Relaxed structures from a DFT study of Sn on Hf's site in HfO2 (P42/nmc)

They can include metastable forms and reference structures, such as a clean host or a free molecule. Learned potentials proposed many of the starting structures, and made any amorphous part.

A periodic cell (Hf47O96Sn, charge -1, atomic moments summing to 0.9 μB), relaxed in r2SCAN:
144
Lattice="0 -7.1528 10.4038 7.1528 -10.7293 0 7.1528 10.7293 0" pbc="T T T"
O 0.905 0.895 0.247
O 4.462 0.893 0.246
O 4.47 -6.256 0.289
O 8.032 -6.258 0.29
O 4.481 -2.683 0.285
O 8.05 -2.684 0.304
O 11.618 -2.685 0.305
O 8.052 0.894 0.299
O 11.619 0.894 0.299
O 4.481 4.47 0.291
O 8.049 4.476 0.289
O 8.041 8.05 0.285
Hf 8.036 -8.057 1.29
Hf 4.47 -4.464 1.302
Hf 8.052 -4.477 1.313
Hf 11.62 -4.478 1.314
Hf 0.884 -0.882 1.29
Hf 4.483 -0.885 1.288
Hf 8.055 -0.896 1.309
Hf 11.614 -0.896 1.308
Hf 4.481 2.669 1.291
Hf 8.052 2.69 1.298
Hf 11.619 2.689 1.3
Hf 8.046 6.267 1.302
O 6.247 -7.981 2.299
O 9.834 -7.937 2.272
O 2.682 -4.464 2.297
O 6.258 -4.47 2.303
O 9.836 -4.475 2.32
O 2.684 -1.001 2.269
O 6.27 -0.958 2.302
O 13.4 -0.955 2.3
O 9.835 -0.889 2.326
O 6.272 2.745 2.298
O 9.836 2.679 2.307
O 6.26 6.259 2.303
O 7.965 -9.833 2.797
O 4.553 0.893 2.797
O 4.455 -6.235 2.888
O 8.038 -6.224 2.907
O 0.886 -2.707 2.901
O 4.48 -2.716 2.901
O 8.063 -2.705 2.903
O 11.607 -2.705 2.902
O 8.043 0.894 2.892
O 11.629 0.895 2.892
O 4.479 4.497 2.906
O 8.063 4.493 2.887
Hf 6.252 -9.837 3.917
Hf 6.248 -6.255 3.895
Hf 9.835 -6.274 3.887
Hf 2.683 -6.236 3.908
Hf 2.683 -2.665 3.879
Hf 6.264 -2.684 3.898
Hf 9.835 -2.707 3.924
Hf 13.406 -2.686 3.898
Sn 2.683 0.895 3.893
Hf 6.266 0.893 3.918
Hf 9.835 0.891 3.909
Hf 6.27 4.474 3.895
O 6.19 -11.631 4.899
O 6.197 -8.039 4.897
O 6.258 -4.471 4.909
O 9.837 -4.505 4.925
O 13.412 -4.47 4.909
O 2.68 -4.438 4.907
O 6.32 -0.902 4.901
O 9.837 -0.905 4.908
O 6.329 2.69 4.897
O 9.835 2.694 4.894
O 9.837 -7.984 5.013
O 2.681 -0.957 5.009
O 4.434 -9.835 5.5
O 7.913 -9.835 5.529
O 7.983 -6.267 5.505
O 11.692 -6.268 5.505
O 4.445 -6.239 5.484
O 0.826 -2.672 5.5
O 4.534 -2.673 5.499
O 8.073 -2.701 5.504
O 11.601 -2.701 5.503
O 4.604 0.895 5.529
O 8.085 0.892 5.5
O 8.07 4.49 5.484
Hf 8.053 -11.623 6.519
Hf 4.473 -8.036 6.484
Hf 8.059 -8.048 6.519
Hf 11.614 -8.047 6.521
Hf 0.889 -4.458 6.494
Hf 4.475 -4.458 6.495
Hf 8.047 -4.484 6.506
Hf 11.624 -4.485 6.505
Hf 4.46 -0.893 6.519
Hf 8.049 -0.902 6.495
Hf 11.623 -0.9 6.494
Hf 8.047 2.692 6.483
O 6.25 -11.633 7.514
O 2.684 -8.042 7.495
O 6.253 -8.038 7.51
O 2.682 -4.461 7.497
O 6.258 -4.469 7.513
O 9.836 -4.48 7.515
O 13.412 -4.47 7.513
O 6.265 -0.902 7.513
O 9.836 -0.9 7.509
O 6.268 2.692 7.511
O 9.833 -11.601 7.557
O 9.836 -8.065 7.561
O 8.051 -13.406 8.099
O 4.47 -9.835 8.09
O 8.044 -9.837 8.118
O 0.894 -6.254 8.069
O 4.47 -6.254 8.069
O 8.052 -6.262 8.103
O 11.619 -6.265 8.104
O 4.466 -2.678 8.098
O 8.049 -2.687 8.099
O 11.623 -2.688 8.099
O 4.473 0.897 8.118
O 8.049 0.895 8.09
Hf 6.258 -13.408 9.105
Hf 2.682 -9.833 9.096
Hf 6.25 -9.835 9.106
Hf 9.835 -9.84 9.126
Hf 2.681 -6.258 9.081
Hf 6.249 -6.26 9.09
Hf 9.835 -6.262 9.123
Hf 13.421 -6.261 9.09
Hf 2.683 -2.681 9.115
Hf 6.26 -2.678 9.104
Hf 9.836 -2.677 9.1
Hf 6.269 0.893 9.105
O 6.255 -15.206 10.106
O 6.257 -11.622 10.109
O 9.832 -11.631 10.14
O 2.687 -8.044 10.087
O 6.262 -8.041 10.108
O 9.835 -8.047 10.139
O 13.41 -8.042 10.109
O 2.679 -4.474 10.094
O 6.263 -4.475 10.106
O 9.836 -4.465 10.112
O 6.26 -0.892 10.111
O 9.837 -0.889 10.106

A periodic cell (Hf47O96Sn), relaxed in r2SCAN:
144
Lattice="0 -7.1528 10.4038 7.1528 -10.7293 0 7.1528 10.7293 0" pbc="T T T"
O 4.481 -6.275 0.304
O 8.051 -6.258 0.301
O 4.474 -2.704 0.299
O 8.044 -2.685 0.318
O 11.63 -2.684 0.318
O 0.897 0.885 0.31
O 4.475 0.879 0.31
O 8.041 0.884 0.306
O 11.634 0.884 0.305
O 4.476 4.469 0.303
O 8.047 4.455 0.303
O 8.051 8.03 0.3
Hf 8.037 -8.044 1.3
Hf 4.47 -4.489 1.312
Hf 8.055 -4.475 1.32
Hf 11.624 -4.475 1.318
Hf 0.88 -0.913 1.3
Hf 4.487 -0.921 1.301
Hf 8.053 -0.896 1.327
Hf 11.622 -0.896 1.327
Hf 4.491 2.68 1.299
Hf 8.055 2.667 1.317
Hf 11.621 2.667 1.318
Hf 8.054 6.242 1.31
O 6.256 -8.052 2.321
O 9.84 -8.016 2.295
O 2.685 -4.452 2.321
O 6.26 -4.473 2.323
O 9.839 -4.493 2.329
O 2.684 -0.923 2.299
O 6.263 -0.894 2.328
O 9.837 -0.907 2.331
O 13.411 -0.89 2.327
O 6.269 2.675 2.322
O 9.838 2.684 2.324
O 6.265 6.257 2.322
O 8.045 -9.834 2.911
O 8.043 -6.269 2.909
O 4.467 -6.249 2.901
O 0.892 -2.674 2.905
O 4.478 -2.678 2.908
O 8.055 -2.699 2.911
O 11.622 -2.699 2.909
O 4.478 0.89 2.912
O 8.058 0.888 2.908
O 11.617 0.888 2.907
O 4.484 4.46 2.907
O 8.057 4.481 2.899
Sn 2.685 0.88 3.827
Hf 2.685 -6.251 3.932
Hf 6.251 -6.262 3.9
Hf 9.841 -6.304 3.914
Hf 2.684 -2.662 3.914
Hf 6.269 -2.702 3.903
Hf 9.839 -2.711 3.939
Hf 13.409 -2.7 3.902
Hf 9.838 0.883 3.919
Hf 6.274 4.466 3.9
Hf 6.245 -9.847 3.952
Hf 6.277 0.881 3.953
O 6.2 -11.665 4.923
O 9.84 -8.145 4.929
O 6.201 -8.025 4.919
O 6.263 -4.482 4.931
O 9.84 -4.514 4.915
O 13.415 -4.481 4.929
O 2.684 -4.45 4.91
O 6.323 -0.937 4.923
O 9.838 -0.903 4.927
O 2.683 -0.82 4.932
O 6.322 2.703 4.92
O 9.838 2.672 4.919
O 4.48 -9.845 5.508
O 8.084 -6.302 5.504
O 11.597 -6.302 5.503
O 4.433 -6.245 5.508
O 0.925 -2.662 5.501
O 4.442 -2.663 5.502
O 8.091 -2.717 5.514
O 11.587 -2.717 5.513
O 8.043 0.885 5.508
O 8.089 4.484 5.508
O 7.872 -9.847 5.554
O 4.651 0.883 5.556
Hf 8.039 -11.619 6.538
Hf 8.037 -8.075 6.537
Hf 11.637 -8.073 6.538
Hf 4.469 -8.044 6.505
Hf 0.904 -4.458 6.513
Hf 4.466 -4.459 6.514
Hf 8.057 -4.506 6.513
Hf 11.62 -4.505 6.512
Hf 4.483 -0.89 6.537
Hf 8.052 -0.917 6.506
Hf 11.623 -0.917 6.506
Hf 8.054 2.686 6.506
O 6.25 -11.642 7.537
O 9.837 -11.631 7.53
O 2.685 -8.054 7.517
O 9.837 -8.062 7.529
O 6.25 -8.047 7.535
O 2.684 -4.463 7.519
O 6.262 -4.484 7.517
O 9.839 -4.498 7.529
O 13.414 -4.484 7.517
O 6.272 -0.913 7.536
O 9.838 -0.91 7.526
O 6.272 2.681 7.535
O 8.044 -13.42 8.108
O 4.471 -9.848 8.102
O 8.048 -9.845 8.131
O 0.901 -6.26 8.107
O 4.468 -6.261 8.107
O 8.046 -6.273 8.111
O 11.629 -6.272 8.111
O 4.478 -2.69 8.108
O 8.053 -2.704 8.107
O 11.624 -2.704 8.107
O 4.472 0.883 8.132
O 8.05 0.881 8.103
Hf 6.257 -13.42 9.117
Hf 2.684 -9.852 9.104
Hf 6.245 -9.848 9.126
Hf 9.836 -9.84 9.14
Hf 2.684 -6.274 9.12
Hf 6.254 -6.269 9.113
Hf 9.836 -6.266 9.115
Hf 13.42 -6.269 9.113
Hf 2.684 -2.693 9.113
Hf 6.265 -2.69 9.116
Hf 9.838 -2.696 9.113
Hf 6.275 0.881 9.125
O 6.278 -15.211 10.125
O 6.26 -11.635 10.13
O 9.837 -11.631 10.134
O 2.685 -8.066 10.112
O 6.242 -8.056 10.132
O 13.433 -8.056 10.131
O 9.836 -8.049 10.136
O 2.689 -4.479 10.112
O 6.247 -4.481 10.124
O 9.84 -4.484 10.129
O 6.265 -0.905 10.13
O 9.841 -0.912 10.126

A periodic cell (Hf19O40Sn, charge +2), relaxed in HSE06:
60
Lattice="3.5764 7.1528 -5.2019 3.5764 7.1528 5.2019 7.1528 -3.5764 -5.2019" pbc="T T T"
O 9.801 2.775 -8.118
O 7.959 4.42 -7.614
Hf 9.741 4.413 -6.615
Hf 6.233 4.425 -6.514
O 6.279 2.67 -5.464
O 10.122 2.717 -5.491
O 13.371 9.875 -5.492
O 10.091 6.131 -5.439
O 6.24 6.165 -5.432
O 8.164 0.908 -4.984
O 4.324 4.404 -5.006
O 8.136 4.413 -5.013
O 8.1 7.901 -4.98
O 11.674 8.131 -5.024
Hf 11.587 9.922 -3.965
Hf 8.043 -0.903 -3.906
Hf 4.446 2.668 -3.894
Hf 8.022 2.651 -3.885
Hf 8.048 6.13 -3.87
Hf 4.442 6.209 -3.923
Hf 8.033 9.697 -3.93
Hf 11.635 6.516 -3.849
O 6.223 -0.998 -2.853
O 9.81 2.512 -2.863
O 6.233 2.761 -2.888
O 6.266 6.168 -2.88
O 9.818 9.725 -2.899
O 6.263 9.881 -2.882
O 2.693 2.678 -2.81
O 9.821 6.316 -2.807
O 7.974 0.838 -2.4
O 4.516 0.86 -2.355
O 8.064 4.439 -2.389
O 4.429 4.515 -2.401
O 8 8.031 -2.363
O 11.657 8.058 -2.374
O 8.069 11.561 -2.398
O 4.498 8.034 -2.256
Hf 6.203 4.455 -1.357
Sn 6.281 8.029 -1.352
Hf 6.296 0.794 -1.263
Hf 2.706 4.413 -1.275
Hf 9.83 8.052 -1.325
Hf 6.213 11.61 -1.344
Hf 2.787 0.806 -1.249
Hf 9.723 4.525 -1.21
O 2.733 2.601 -0.251
O 6.3 2.633 -0.313
O 6.049 6.348 -0.239
O 9.877 6.295 -0.215
O 6.034 9.7 -0.24
O 4.525 4.302 0.165
O 7.971 4.569 0.189
O 8.061 8.054 0.237
O 0.907 0.87 0.254
Hf 4.452 5.942 1.321
Hf 8.015 6.325 1.328
O 4.408 8.019 1.524
O 6.245 6.264 2.387
O 4.44 8.021 2.959

A periodic cell (Hf19O40Sn), relaxed in HSE06:
60
Lattice="3.5764 7.1528 -5.2019 3.5764 7.1528 5.2019 7.1528 -3.5764 -5.2019" pbc="T T T"
O 9.853 2.733 -8.077
O 8.045 4.463 -7.539
Hf 6.275 4.465 -6.526
Hf 9.846 4.468 -6.476
O 9.801 2.646 -5.476
O 6.273 2.713 -5.474
O 6.248 6.232 -5.488
O 9.807 6.294 -5.47
O 13.394 9.847 -5.473
O 7.987 0.889 -4.938
O 4.395 4.447 -4.945
O 8.092 4.472 -4.939
O 11.671 8.035 -4.937
O 7.998 8.055 -4.919
Hf 8.054 -0.896 -3.909
Hf 4.482 2.673 -3.896
Hf 8.054 2.679 -3.906
Hf 4.479 6.231 -3.913
Hf 8.058 6.254 -3.91
Hf 11.612 6.256 -3.897
Hf 11.633 9.835 -3.902
Hf 8.056 9.856 -3.913
O 6.278 -0.94 -2.861
O 9.839 2.64 -2.867
O 2.68 2.659 -2.89
O 6.263 2.728 -2.868
O 6.267 6.168 -2.904
O 9.83 6.313 -2.86
O 9.833 9.8 -2.875
O 6.267 9.944 -2.909
O 4.489 0.898 -2.319
O 8.026 0.909 -2.335
O 4.456 4.466 -2.34
O 8.079 4.462 -2.334
O 4.533 8.053 -2.31
O 8.003 8.055 -2.318
O 11.641 8.065 -2.337
O 8.077 11.641 -2.337
Hf 2.689 0.888 -1.295
Hf 6.267 0.902 -1.302
Hf 2.686 4.468 -1.319
Hf 6.269 4.479 -1.32
Hf 9.843 4.46 -1.3
Sn 6.272 8.042 -1.332
Hf 9.844 8.045 -1.277
Hf 6.263 11.611 -1.323
O 2.673 2.7 -0.289
O 6.26 2.669 -0.271
O 9.85 6.224 -0.267
O 6.244 6.336 -0.289
O 6.242 9.751 -0.292
O 0.926 0.881 0.287
O 4.519 4.488 0.254
O 7.982 4.483 0.266
O 4.314 8.046 0.317
O 8.171 8.043 0.302
Hf 4.474 6.261 1.31
Hf 8.075 6.259 1.31
O 6.274 6.29 2.313
O 4.464 8.044 2.887

A periodic cell (Hf19O40Sn, charge -1, net moment 1 μB), relaxed in HSE06:
60
Lattice="3.5764 7.1528 -5.2019 3.5764 7.1528 5.2019 7.1528 -3.5764 -5.2019" pbc="T T T"
O 9.807 2.598 -8.079
O 8.087 4.518 -7.529
Hf 6.286 4.479 -6.479
Hf 9.837 4.491 -6.456
O 6.335 2.681 -5.496
O 9.739 2.696 -5.494
O 6.287 6.283 -5.468
O 9.785 6.293 -5.483
O 13.439 9.79 -5.468
O 8.043 0.879 -4.911
O 4.562 4.458 -4.921
O 8.03 4.497 -4.912
O 8.032 8.086 -4.949
O 11.516 8.071 -4.916
Hf 8.04 -0.928 -3.921
Hf 4.42 2.684 -3.874
Hf 8.035 2.687 -3.898
Hf 4.445 6.242 -3.902
Hf 8.031 6.303 -3.921
Hf 11.59 6.279 -3.893
Hf 11.612 9.841 -3.897
Hf 8.05 9.862 -3.902
O 6.267 -0.782 -2.876
O 6.226 2.686 -2.884
O 9.844 2.697 -2.883
O 6.247 6.156 -2.892
O 9.805 6.167 -2.874
O 9.841 9.94 -2.88
O 6.247 9.954 -2.892
O 2.637 2.687 -2.846
O 4.39 8.048 -2.408
O 8.107 8.064 -2.408
O 4.441 0.943 -2.327
O 8.044 0.991 -2.3
O 4.43 4.439 -2.313
O 8.03 4.394 -2.302
O 11.562 8.018 -2.327
O 8.066 11.673 -2.312
Hf 2.671 0.899 -1.297
Hf 6.245 0.937 -1.316
Hf 9.827 4.439 -1.316
Hf 2.634 4.474 -1.276
Hf 6.233 4.489 -1.34
Hf 9.812 8.037 -1.255
Sn 6.249 8.054 -1.297
Hf 6.264 11.617 -1.34
O 2.633 2.669 -0.266
O 6.209 2.739 -0.267
O 9.865 6.235 -0.281
O 6.256 6.194 -0.186
O 6.239 9.912 -0.186
O 0.888 0.866 0.252
O 4.357 4.496 0.281
O 8.131 4.459 0.285
O 4.35 8.053 0.298
O 8.145 8.053 0.298
Hf 8.058 6.25 1.308
Hf 4.498 6.268 1.328
O 6.282 6.273 2.356
O 4.479 8.017 2.874

A periodic cell (Hf19O40Sn, charge -2), relaxed in HSE06:
60
Lattice="3.5764 7.1528 -5.2019 3.5764 7.1528 5.2019 7.1528 -3.5764 -5.2019" pbc="T T T"
O 9.786 2.46 -8.101
O 8.148 4.558 -7.53
Hf 6.332 4.491 -6.45
Hf 9.835 4.501 -6.402
O 6.427 2.671 -5.538
O 9.646 2.702 -5.53
O 6.355 6.306 -5.462
O 9.734 6.318 -5.502
O 13.471 9.727 -5.464
O 8.019 8.137 -4.989
O 8.044 0.858 -4.881
O 4.705 4.449 -4.895
O 8.024 4.517 -4.88
O 11.365 8.091 -4.887
Hf 8.032 -0.987 -3.952
Hf 8.039 6.363 -3.956
Hf 8.036 2.687 -3.899
Hf 4.42 6.223 -3.905
Hf 11.572 6.304 -3.893
Hf 11.615 9.837 -3.9
Hf 8.081 9.88 -3.91
Hf 4.356 2.69 -3.845
O 6.273 -0.639 -2.906
O 6.206 2.681 -2.917
O 9.868 2.698 -2.91
O 9.795 6.03 -2.898
O 6.249 6.122 -2.903
O 6.248 9.986 -2.902
O 9.866 10.087 -2.909
O 2.582 2.673 -2.805
O 4.225 8.043 -2.515
O 8.276 8.077 -2.516
O 4.419 1.015 -2.333
O 8.052 1.077 -2.262
O 8.02 4.304 -2.262
O 4.402 4.391 -2.3
O 11.504 7.986 -2.33
O 8.095 11.715 -2.3
Hf 6.217 4.485 -1.388
Hf 6.277 11.621 -1.392
Hf 2.673 0.901 -1.295
Hf 6.232 0.98 -1.341
Hf 9.836 4.394 -1.34
Sn 6.252 8.054 -1.292
Hf 2.591 4.463 -1.247
Hf 9.817 8.02 -1.201
O 2.565 2.649 -0.258
O 6.173 2.799 -0.269
O 9.907 6.205 -0.295
O 6.27 6.025 -0.077
O 6.23 10.083 -0.079
O 0.899 0.813 0.213
O 8.277 4.434 0.314
O 4.22 4.507 0.306
O 4.315 8.052 0.31
O 8.182 8.057 0.309
Hf 8.074 6.223 1.304
Hf 4.561 6.267 1.353
O 6.331 6.287 2.398
O 4.498 7.947 2.869

A periodic cell (Hf19O40Sn, charge +1, net moment 1 μB), relaxed in HSE06:
60
Lattice="3.5764 7.1528 -5.2019 3.5764 7.1528 5.2019 7.1528 -3.5764 -5.2019" pbc="T T T"
O 9.905 2.782 -8.039
O 8.03 4.459 -7.532
Hf 6.254 4.476 -6.493
Hf 9.865 4.458 -6.508
O 6.237 2.701 -5.467
O 9.894 6.243 -5.468
O 6.262 6.263 -5.473
O 9.847 2.666 -5.445
O 13.4 9.847 -5.428
O 8.003 0.9 -4.957
O 8.085 4.462 -4.957
O 8.079 8.012 -4.967
O 4.443 4.475 -4.937
O 11.659 8.059 -4.928
Hf 7.946 -0.916 -3.965
Hf 8.164 9.788 -3.977
Hf 4.478 2.679 -3.905
Hf 8.056 2.672 -3.899
Hf 4.513 6.244 -3.911
Hf 8.011 6.229 -3.93
Hf 11.575 6.269 -3.895
Hf 11.688 9.835 -3.873
O 6.281 10.05 -2.992
O 6.242 -0.965 -2.863
O 2.67 2.615 -2.92
O 6.273 2.701 -2.868
O 6.265 6.112 -2.886
O 9.765 6.432 -2.866
O 9.862 9.764 -2.867
O 9.827 2.631 -2.833
O 8.09 4.452 -2.351
O 7.859 8.208 -2.353
O 4.496 0.885 -2.347
O 8.041 0.87 -2.347
O 4.444 4.412 -2.343
O 11.67 8.068 -2.332
O 4.626 8.155 -2.34
O 8.074 11.653 -2.333
Hf 2.664 0.902 -1.364
Hf 6.27 4.44 -1.356
Hf 6.265 0.869 -1.299
Hf 2.7 4.452 -1.275
Hf 9.82 4.457 -1.261
Hf 9.828 8.074 -1.321
Hf 6.261 11.666 -1.285
Sn 6.248 8.006 -1.133
O 2.67 2.661 -0.302
O 6.243 2.662 -0.267
O 6.265 6.222 -0.262
O 9.859 6.257 -0.263
O 6.268 9.833 -0.331
O 0.882 0.871 0.256
O 4.471 4.454 0.257
O 8.037 4.459 0.267
O 4.48 8.023 0.283
O 8.062 8.021 0.259
Hf 4.44 6.213 1.317
Hf 8.021 6.238 1.316
O 6.242 6.307 2.331
O 4.402 8.097 2.864

A periodic cell (Hf19O40Sn, charge +2), relaxed in DD-RSH-CAM:
60
Lattice="3.5764 7.1528 -5.2019 3.5764 7.1528 5.2019 7.1528 -3.5764 -5.2019" pbc="T T T"
O 9.802 2.779 -8.123
O 7.961 4.416 -7.611
Hf 9.743 4.412 -6.617
Hf 6.235 4.424 -6.517
O 6.28 2.669 -5.472
O 10.117 2.715 -5.493
O 13.367 9.874 -5.497
O 10.086 6.134 -5.441
O 6.241 6.166 -5.44
O 8.163 0.906 -4.979
O 4.324 4.405 -5.004
O 8.135 4.413 -5.008
O 8.096 7.904 -4.975
O 11.673 8.129 -5.019
Hf 11.588 9.921 -3.966
Hf 8.044 -0.903 -3.906
Hf 4.448 2.669 -3.895
Hf 8.023 2.651 -3.887
Hf 8.047 6.13 -3.871
Hf 4.444 6.208 -3.924
Hf 8.03 9.699 -3.93
Hf 11.634 6.515 -3.847
O 6.226 -1 -2.856
O 9.809 2.506 -2.868
O 6.234 2.762 -2.893
O 6.265 6.165 -2.887
O 9.817 9.724 -2.904
O 6.262 9.882 -2.887
O 2.695 2.681 -2.817
O 9.818 6.322 -2.81
O 7.973 0.838 -2.395
O 8.065 4.443 -2.385
O 4.429 4.514 -2.396
O 7.995 8.035 -2.355
O 11.657 8.053 -2.371
O 8.069 11.565 -2.397
O 4.516 0.855 -2.348
O 4.499 8.033 -2.246
Hf 6.202 4.457 -1.36
Sn 6.28 8.03 -1.352
Hf 6.297 0.797 -1.26
Hf 2.706 4.41 -1.275
Hf 9.827 8.051 -1.327
Hf 6.212 11.61 -1.346
Hf 2.789 0.805 -1.248
Hf 9.721 4.525 -1.207
O 2.736 2.601 -0.257
O 6.302 2.636 -0.317
O 9.876 6.295 -0.219
O 6.051 6.35 -0.246
O 6.036 9.698 -0.246
O 4.525 4.304 0.169
O 7.976 4.568 0.193
O 8.066 8.054 0.247
O 0.906 0.87 0.263
Hf 4.452 5.943 1.321
Hf 8.019 6.325 1.33
O 4.406 8.019 1.543
O 6.247 6.26 2.381
O 4.439 8.021 2.959

A periodic cell (Hf19O40Sn), relaxed in DD-RSH-CAM:
60
Lattice="3.5764 7.1528 -5.2019 3.5764 7.1528 5.2019 7.1528 -3.5764 -5.2019" pbc="T T T"
O 9.853 2.733 -8.082
O 8.046 4.463 -7.534
Hf 6.275 4.464 -6.527
Hf 9.847 4.468 -6.475
O 9.801 2.647 -5.481
O 6.274 2.713 -5.479
O 6.248 6.231 -5.493
O 9.807 6.294 -5.474
O 13.394 9.846 -5.477
O 7.987 0.889 -4.933
O 4.395 4.446 -4.941
O 8.092 4.472 -4.934
O 11.671 8.035 -4.933
O 7.998 8.056 -4.913
Hf 8.055 -0.895 -3.909
Hf 4.483 2.672 -3.895
Hf 8.054 2.679 -3.906
Hf 4.479 6.23 -3.913
Hf 8.058 6.254 -3.91
Hf 11.611 6.255 -3.897
Hf 11.633 9.836 -3.902
Hf 8.056 9.857 -3.913
O 6.279 -0.939 -2.865
O 9.838 2.64 -2.872
O 2.68 2.659 -2.896
O 6.264 2.728 -2.873
O 6.266 6.167 -2.909
O 9.829 6.313 -2.864
O 9.832 9.8 -2.88
O 6.267 9.944 -2.914
O 4.489 0.898 -2.314
O 8.027 0.909 -2.33
O 4.456 4.465 -2.335
O 8.078 4.462 -2.329
O 4.536 8.054 -2.302
O 8 8.055 -2.31
O 11.64 8.065 -2.332
O 8.077 11.641 -2.333
Hf 2.688 0.888 -1.294
Hf 6.267 0.903 -1.302
Hf 2.686 4.468 -1.32
Hf 6.269 4.48 -1.321
Hf 9.843 4.46 -1.3
Sn 6.272 8.042 -1.334
Hf 9.843 8.044 -1.276
Hf 6.264 11.61 -1.324
O 2.673 2.7 -0.294
O 6.259 2.67 -0.276
O 9.851 6.224 -0.271
O 6.244 6.339 -0.297
O 6.242 9.748 -0.299
O 0.926 0.88 0.293
O 4.519 4.489 0.258
O 7.982 4.483 0.271
O 4.312 8.046 0.322
O 8.173 8.043 0.308
Hf 4.473 6.262 1.31
Hf 8.076 6.259 1.311
O 6.274 6.29 2.307
O 4.464 8.043 2.893

A periodic cell (Hf19O40Sn, charge -1, net moment 1 μB), relaxed in DD-RSH-CAM:
60
Lattice="3.5764 7.1528 -5.2019 3.5764 7.1528 5.2019 7.1528 -3.5764 -5.2019" pbc="T T T"
O 9.807 2.596 -8.085
O 8.087 4.519 -7.523
Hf 6.285 4.479 -6.48
Hf 9.837 4.491 -6.455
O 6.336 2.682 -5.5
O 9.738 2.695 -5.498
O 6.289 6.283 -5.474
O 9.784 6.294 -5.487
O 13.44 9.79 -5.474
O 8.043 0.88 -4.908
O 4.561 4.458 -4.916
O 8.03 4.497 -4.908
O 8.031 8.086 -4.944
O 11.515 8.071 -4.91
Hf 8.04 -0.927 -3.922
Hf 4.421 2.684 -3.873
Hf 8.035 2.687 -3.898
Hf 4.445 6.242 -3.903
Hf 8.031 6.301 -3.922
Hf 11.59 6.279 -3.893
Hf 11.613 9.841 -3.897
Hf 8.05 9.862 -3.902
O 6.267 -0.782 -2.881
O 2.637 2.685 -2.851
O 6.227 2.686 -2.888
O 9.844 2.697 -2.887
O 6.247 6.152 -2.899
O 9.805 6.168 -2.879
O 9.841 9.942 -2.885
O 6.247 9.959 -2.899
O 4.391 8.048 -2.402
O 8.106 8.064 -2.401
O 4.441 0.945 -2.322
O 8.043 0.991 -2.295
O 4.43 4.438 -2.309
O 8.031 4.393 -2.297
O 11.562 8.017 -2.321
O 8.066 11.674 -2.308
Hf 2.671 0.899 -1.297
Hf 6.245 0.936 -1.316
Hf 9.828 4.44 -1.316
Hf 2.635 4.473 -1.277
Hf 6.234 4.489 -1.342
Hf 9.812 8.038 -1.253
Sn 6.249 8.054 -1.297
Hf 6.263 11.617 -1.342
O 2.632 2.669 -0.271
O 6.208 2.739 -0.273
O 9.865 6.235 -0.285
O 6.256 6.195 -0.192
O 6.24 9.911 -0.192
O 0.889 0.866 0.257
O 4.357 4.495 0.286
O 8.132 4.459 0.29
O 4.346 8.053 0.305
O 8.149 8.053 0.305
Hf 8.058 6.25 1.309
Hf 4.497 6.268 1.329
O 6.281 6.275 2.35
O 4.478 8.016 2.879

A periodic cell (Hf19O40Sn, charge -2), relaxed in DD-RSH-CAM:
60
Lattice="3.5764 7.1528 -5.2019 3.5764 7.1528 5.2019 7.1528 -3.5764 -5.2019" pbc="T T T"
O 9.785 2.458 -8.108
O 8.143 4.56 -7.521
Hf 6.326 4.49 -6.453
Hf 9.832 4.502 -6.407
O 6.427 2.673 -5.541
O 9.647 2.702 -5.533
O 6.357 6.305 -5.466
O 9.735 6.318 -5.504
O 13.474 9.731 -5.471
O 8.018 8.136 -4.986
O 8.045 0.859 -4.88
O 4.704 4.452 -4.889
O 8.023 4.516 -4.879
O 11.365 8.092 -4.881
Hf 8.03 -0.985 -3.951
Hf 8.041 6.36 -3.954
Hf 8.035 2.687 -3.898
Hf 4.419 6.225 -3.904
Hf 11.572 6.305 -3.891
Hf 11.615 9.838 -3.897
Hf 8.08 9.881 -3.904
Hf 4.362 2.694 -3.843
O 6.272 -0.64 -2.911
O 6.208 2.68 -2.918
O 9.864 2.699 -2.913
O 9.798 6.03 -2.904
O 6.251 6.117 -2.909
O 6.245 9.992 -2.91
O 9.868 10.088 -2.916
O 2.585 2.671 -2.809
O 4.221 8.043 -2.513
O 8.28 8.076 -2.515
O 4.419 1.017 -2.328
O 8.051 1.077 -2.257
O 8.022 4.303 -2.258
O 4.402 4.392 -2.296
O 11.508 7.982 -2.322
O 8.094 11.715 -2.295
Hf 6.218 4.484 -1.39
Hf 6.278 11.621 -1.393
Hf 2.671 0.9 -1.297
Hf 6.233 0.974 -1.343
Hf 9.836 4.398 -1.34
Sn 6.253 8.056 -1.3
Hf 2.596 4.464 -1.25
Hf 9.818 8.022 -1.204
O 2.564 2.649 -0.264
O 6.169 2.794 -0.275
O 9.907 6.207 -0.299
O 6.269 6.022 -0.079
O 6.23 10.085 -0.079
O 0.901 0.816 0.217
O 8.277 4.433 0.319
O 4.221 4.504 0.31
O 4.31 8.049 0.317
O 8.186 8.058 0.316
Hf 8.074 6.221 1.307
Hf 4.556 6.261 1.359
O 6.33 6.289 2.392
O 4.498 7.947 2.873
